Dy2Fe15Co2C (C2/m)

The starting structure is Materials Project mp-1225909.

Method
VASP relaxed the atoms and the lattice in PBE, with PBE PAW potentials (C, Fe_pv, Co, Dy_3), a 520 eV cutoff, Gaussian smearing of 0.1 eV and 4×4×4 k-points along the computed cell's own vectors. The spins are collinear and spin–orbit coupling is left out, so no moment has an orbital part. An atom's moment is the part within a sphere round it, so the atoms' moments needn't add up to the cell's. In a test, such moments on V to Ni lay typically 0.2 to 0.4 μB from measured ordered moments.

Computing times, on virtual CPUs of a shared server
Method | k-points | Work | Runs | Total CPU time
PBE (VASP) | 4×4×4 | 1 cell of 20 atoms, relaxed | 3 | 2.9 h
A total includes any relaxation, mostly from another method's geometry, and further runs for band edges, spin states, other properties or references, whose cells and meshes can differ.

The 4f electrons of Dy are frozen in the core, as in Dy³⁺, so no computed moment includes theirs. By Hund's rules the free ion has 10 μB, from spin and orbit together, and a crystal's field can lower that. The PBE formation energy is against the pure elements, each relaxed by the same method, and has no fitted corrections. In a test on known compounds, such values lay typically 0.05 eV per atom from measured enthalpies, and over 0.18 in one case of ten. It doesn't show whether the crystal is stable against other compounds.

Structure
The crystal is monoclinic, C2/m (No. 12), with a = 9.598 Å, b = 8.527 Å, c = 6.379 Å, β = 99.3°. These and the sites are of the conventional cell, and the computed one has 20 atoms.

Element | Site | Position | Spin moment in PBE, without the 4f electrons of Dy (μB)
C | 2b | 0, 1/2, 0 | −0.13
Fe | 4i | 0.3435, 0, 0.1533 | 1.98
Fe | 8j | 0.0971, 0.2464, 0.6554 | 2.47
Fe | 2c | 0, 0, 1/2 | 2.18
Fe | 4e | 1/4, 1/4, 0 | 2.33
Fe | 4g | 0, 0.2867, 0 | 1.47
Fe | 8j | 0.1423, 0.1443, 0.2863 | 2.36
Co | 4i | 0.9057, 0, 0.0942 | 1.70
Dy | 4i | 0.3387, 0, 0.6502 | −0.42

Results
Property | Method and value
Net spin moment of the 20-atom cell, without the 4f electrons of Dy | PBE gives 34.82 μB
Formation energy | PBE gives −0.037 eV/atom
Volume | PBE gives 12.88 Å³ per atom

In PBE the state given has antiparallel spins that don't cancel, and no gap or one of under 0.1 eV. Its spins started with sizes of 3 μB on Fe and 2.5 μB on Co. The crystal was relaxed from a start with parallel spins. No other order was tried, so the true one is left open. The relaxation kept the symmetry of the atoms and their starting spins. Any distortions of under 0.02 Å were then averaged out.